Relaxed structures: Ba3Ti2PbO9

In Ba3Ti2PbO9, one O atom in 18 (next to 2 Ti) was replaced by N, F or Cl. All runs used one cell of 30 atoms, in which the atoms and the lattice relaxed.

Ba3Ti2PbO9 (P-3m1), relaxed in PBEsol:
{"group": "P-3m1", "cell": {"a": 5.745, "c": 7.056}, "sites": [["Ba", "1a", 0, 0, 0], ["Ba", "2d", "1/3", "2/3", 0.3291], ["O", "3e", 0, 0.5, 0], ["O", "6i", 0.1747, 0.3494, 0.6794], ["Pb", "1b", 0, 0, 0.5], ["Ti", "2d", "1/3", "2/3", 0.8418]]}

N substituting for O (next to 2 Ti) in Ba3Ti2PbO9 (P-3m1), 1 in 18, spin-polarized, relaxed in PBEsol:
{"group": "C2/m", "cell": {"a": 9.981, "b": 5.748, "c": 14.153, "beta": 90.16}, "sites": [["Ba", "2a", 0, 0, 0], ["Ba", "2c", 0, 0, 0.5], ["Ba", "4i", 0.1668, 0.5, 0.1664], ["Ba", "4i", 0.1676, 0.5, 0.6639], ["N", "2b", 0, 0.5, 0], ["O", "2d", 0, 0.5, 0.5], ["O", "4e", 0.25, 0.25, 0], ["O", "4f", 0.25, 0.25, 0.5], ["O", "4i", 0.1696, 0, 0.1608], ["O", "4i", 0.1748, 0, 0.6597], ["O", "8j", 0.0871, 0.2626, 0.3404], ["O", "8j", 0.0908, 0.2621, 0.8385], ["Pb", "4i", 0.0012, 0, 0.7492], ["Ti", "4i", 0.166, 0.5, 0.4211], ["Ti", "4i", 0.1682, 0.5, 0.9198]]}

N substituting for O (next to 2 Ti) in Ba3Ti2PbO9 (P-3m1), 1 in 18, spin-polarized, relaxed in HSE06:
{"group": "C2/m", "cell": {"a": 9.998, "b": 5.745, "c": 14.168, "beta": 90.27}, "sites": [["Ba", "2a", 0, 0, 0], ["Ba", "2c", 0, 0, 0.5], ["Ba", "4i", 0.1665, 0.5, 0.1671], ["Ba", "4i", 0.1678, 0.5, 0.6637], ["N", "2b", 0, 0.5, 0], ["O", "2d", 0, 0.5, 0.5], ["O", "4e", 0.25, 0.25, 0], ["O", "4f", 0.25, 0.25, 0.5], ["O", "4i", 0.1696, 0, 0.1619], ["O", "4i", 0.1752, 0, 0.6603], ["O", "8j", 0.0865, 0.2617, 0.3398], ["O", "8j", 0.0902, 0.2615, 0.8379], ["Pb", "4i", 0.0018, 0, 0.7492], ["Ti", "4i", 0.166, 0.5, 0.4207], ["Ti", "4i", 0.1702, 0.5, 0.9188]]}

F substituting for O (next to 2 Ti) in Ba3Ti2PbO9 (P-3m1), 1 in 18, relaxed in PBEsol:
{"group": "C2/m", "cell": {"a": 10.102, "b": 5.756, "c": 14.267, "beta": 91.07}, "sites": [["Ba", "2a", 0, 0, 0], ["Ba", "2c", 0, 0, 0.5], ["Ba", "4i", 0.1606, 0.5, 0.168], ["Ba", "4i", 0.1709, 0.5, 0.6583], ["F", "2b", 0, 0.5, 0], ["O", "2d", 0, 0.5, 0.5], ["O", "4e", 0.25, 0.25, 0], ["O", "4f", 0.25, 0.25, 0.5], ["O", "4i", 0.1754, 0, 0.1617], ["O", "4i", 0.1832, 0, 0.6601], ["O", "8j", 0.0845, 0.2664, 0.8463], ["O", "8j", 0.0845, 0.2637, 0.3417], ["Pb", "4i", 0.0085, 0, 0.7481], ["Ti", "4i", 0.1638, 0.5, 0.4206], ["Ti", "4i", 0.1824, 0.5, 0.9138]]}

Cl substituting for O (next to 2 Ti) in Ba3Ti2PbO9 (P-3m1), 1 in 18, relaxed in PBEsol:
{"group": "C2/m", "cell": {"a": 10.308, "b": 5.769, "c": 14.381, "beta": 91.9}, "sites": [["Ba", "2a", 0, 0, 0], ["Ba", "2c", 0, 0, 0.5], ["Ba", "4i", 0.1626, 0.5, 0.1792], ["Ba", "4i", 0.1727, 0.5, 0.6571], ["Cl", "2b", 0, 0.5, 0], ["O", "2d", 0, 0.5, 0.5], ["O", "4e", 0.25, 0.25, 0], ["O", "4f", 0.25, 0.25, 0.5], ["O", "4i", 0.1524, 0, 0.1558], ["O", "4i", 0.1833, 0, 0.6546], ["O", "8j", 0.0864, 0.2636, 0.3417], ["O", "8j", 0.1094, 0.267, 0.8351], ["Pb", "4i", 0.0147, 0, 0.7455], ["Ti", "4i", 0.1641, 0.5, 0.4221], ["Ti", "4i", 0.1989, 0.5, 0.9091]]}
